Relaxed structures: Ag3In

The crystal structure of Ag3In was changed from Cm to Pm-3m, P-6m2 or Cmmm. The composition was held, and the atoms and the lattice relaxed within each structure's symmetry.

Ag3In (Cm), relaxed in PBEsol (VASP):
{"group": "Cm", "cell": {"a": 15.348, "b": 2.944, "c": 10.835, "beta": 117.55}, "sites": [["Ag", "2a", 0.0017, 0, 0.9926], ["Ag", "2a", 0.141, 0, 0.7572], ["Ag", "2a", 0.1655, 0.5, 0.998], ["Ag", "2a", 0.1929, 0, 0.2454], ["Ag", "2a", 0.3129, 0.5, 0.7634], ["Ag", "2a", 0.3282, 0, 0.9967], ["Ag", "2a", 0.334, 0.5, 0.4987], ["Ag", "2a", 0.3532, 0.5, 0.2427], ["Ag", "2a", 0.4734, 0, 0.7534], ["In", "2a", 0.0201, 0.5, 0.2316], ["In", "2a", 0.1816, 0, 0.5159], ["In", "2a", 0.4954, 0, 0.5044]]}

Ag3In (P-6m2), relaxed in PBEsol (VASP):
{"group": "P-6m2", "cell": {"a": 3.01, "c": 9.254}, "sites": [["Ag", "1b", 0, 0, 0.5], ["Ag", "2h", "1/3", "2/3", 0.2568], ["In", "1a", 0, 0, 0]]}
